Orthorhombic MgAg2FeF7 from first principles

The starting structure is that of Na2MgAlF7 (Ima2), with Al replaced by Fe, and Na replaced by Ag.

Method
VASP relaxed the atoms and the lattice in PBE+U, with PBE PAW potentials (F, Mg, Fe_pv, Ag), a 520 eV cutoff, Gaussian smearing of 0.05 eV, U = 5.3 eV on Fe d and 4×4×4 k-points along the computed cell's own vectors. r2SCAN was run once at that geometry, with no U, from the same starting spins. The spins are collinear and spin–orbit coupling is left out, so no moment has an orbital part. An atom's moment is the part within a sphere round it, so the atoms' moments needn't add up to the cell's. In a test, such moments on V to Ni lay typically 0.2 to 0.4 μB from measured ordered moments. In a test, a search of spin orders like the one below ended with antiparallel spins for three in four known antiferromagnets, and with parallel ones for seven in eight ferromagnets.

Computing times, on virtual CPUs of a shared server
Method | k-points | Work | Runs | Total CPU time
PBE+U (VASP) | 4×4×4 | 1 cell of 22 atoms, relaxed | 4 | 2.6 h
r2SCAN (VASP) | 4×4×4 | 1 cell of 22 atoms, fixed geometry | 1 | 2.3 h
A total includes any relaxation, mostly from another method's geometry, and further runs for band edges, spin states, other properties or references, whose cells and meshes can differ.

The PBE+U formation energy is against the pure elements, each relaxed by the same method but with no U on Fe. It includes the fitted corrections of Wang et al. (2021) that the Materials Project uses: −0.462 eV for each F and −2.256 eV for each Fe. In a test on known compounds, such values lay typically 0.05 eV per atom from measured enthalpies, and over 0.18 in one case of ten. It doesn't show whether the crystal is stable against other compounds.

Results
Property | Method and value
Net spin moment of the 22-atom cell | PBE+U gives 0.00 μB, r2SCAN gives 0.00 μB
Formation energy | PBE+U gives −2.481 eV/atom
Volume | PBE+U gives 13.85 Å³ per atom

In PBE+U the state given has antiparallel spins that cancel, and a gap at the computed k-points. Its spins started with sizes of 5 μB on Fe. The crystal was first relaxed from a start with parallel spins, and one other pattern of signs was then tried at that geometry. That lay 2 meV per atom of Fe below the first state, so it was relaxed in its turn and is the one given. The first had parallel spins, with a net moment of 10.00 μB for this cell. So small a difference leaves the true order open. The relaxation kept the symmetry of the atoms and their starting spins. Any distortions of under 0.02 Å were then averaged out.

Structure
The crystal is orthorhombic (Ima2). Its 22-atom cell in extended XYZ format, in Å:
22
Lattice="-5.2327 3.933 3.7005 5.2327 -3.933 3.7005 5.2327 3.933 -3.7005" pbc="T T T"
F 4.023 -0.584 4.45
F 1.209 4.517 0.75
F 4.023 4.517 0.75
F 1.209 -0.584 4.45
F 4.041 -0.607 1.617
F 6.424 0.607 1.617
F 4.041 4.54 -2.083
F 1.192 -0.607 1.617
F 7.849 1.281 -0.671
F -2.616 2.652 3.029
F 0.984 1.727 3.052
F 4.249 2.206 -0.649
F 0.984 2.206 -0.649
F 4.249 1.727 3.052
Mg -2.616 1.978 4.882
Mg 7.849 1.955 1.182
Fe 0 0 3.025
Fe 5.233 0 3.025
Ag 2.616 1.72 4.956
Ag 2.616 2.213 1.256
Ag 0 0 6.759
Ag 0 3.933 3.058

Spin moments in μB, in the same order of atoms:
PBE+U: −0.07 −0.07 0.07 0.07 −0.08 −0.08 0.08 0.08 0.00 0.00 0.07 0.07 −0.07 −0.07 0.00 0.00 4.42 −4.42 0.00 0.00 0.00 0.00
r2SCAN: −0.09 −0.09 0.09 0.09 −0.10 −0.10 0.10 0.10 0.00 0.00 0.09 0.09 −0.09 −0.09 0.00 0.00 4.28 −4.28 0.00 0.00 0.00 0.00